Relaxed structures: Fe4Co

In Fe4Co, every Co atom was replaced by Mn or Ni. Each began in the structure of Fe4Co, and the atoms and the lattice relaxed within its symmetry.

Fe4Ni (I4/mmm), spin-polarized, relaxed in PBEsol (VASP):
{"group": "I4/mmm", "cell": {"a": 2.825, "c": 13.939}, "sites": [["Fe", "4e", 0, 0, 0.1002], ["Fe", "4e", 0, 0, 0.3], ["Ni", "2b", 0, 0, 0.5]]}
